Relaxed structures: PtS2

In a sheet of PtS2, every Pt atom was replaced by Zr, Sn or Hf. Each began in the structure of PtS2, and the atoms and the in-plane lattice relaxed within its symmetry.

A sheet of SnS2, held on the lattice of PtS2, relaxed in PBE (VASP):
3
Lattice="3.5708 0 0 -1.7854 3.0924 0 0 0 15.4115" pbc="T T F"
S 0 2.062 6.184
Sn 0 0 7.706
S 1.785 1.031 9.228
